Computed properties of Ru4GeV (P-6)

This crystal was built from Ru4GeSi (P-6; itself made from Pd2Si by substitution) by replacing Si by V.

PBE: plane-wave DFT (GPAW), gave the structure
PET-OMat-S: machine-learned potential, relaxed for itself

Computing times, on virtual CPUs of a shared server
Method | k-points | One run
PBE (GPAW) | 6×6×4 | 4.6 min on 8 CPUs
PET-OMat-S | n/a | under 1 s on 1 CPU
One run is the wall time to compute the 18-atom cell from scratch, at fixed geometry with those k-points, plus any analysis of its bands, orbitals and charges, which differs between methods.

The density of states is a broadened average over interpolated bands, and can be 20% or more from the value at the Fermi level itself.

data_Ru4GeV
_symmetry_space_group_name_H-M 'P-6'
_symmetry_Int_Tables_number 174
_cell_length_a 6.253
_cell_length_b 6.253
_cell_length_c 7.766
_cell_angle_alpha 90
_cell_angle_beta 90
_cell_angle_gamma 120
loop_
_atom_site_label
_atom_site_fract_x
_atom_site_fract_y
_atom_site_fract_z
V1 0.6667 0.3333 0.2519
V2 0 0 0
Ge1 0.3333 0.6667 0.2526
Ge2 0 0 0.5
Ru1 0.0018 0.2536 0.2465
Ru2 0.6144 0.0413 0
Ru3 0.6171 0.0502 0.5

Formation energy (eV/atom): PBE gives 0.030, PET-OMat-S gives 0.051
Volume per atom (Å³): PBE gives 14.61, PET-OMat-S gives 14.54
Bulk modulus (GPa): PET-OMat-S gives 186
Density of states within 0.4 eV of E_F (states/eV per atom): PBE gives 0.82

It has no band gap in PBE, and the states at the Fermi level are mainly Ru d.

At 0 K, PET-OMat-S finds no imaginary vibration in a supercell of 72 atoms. In PBE it is unstable against its elements.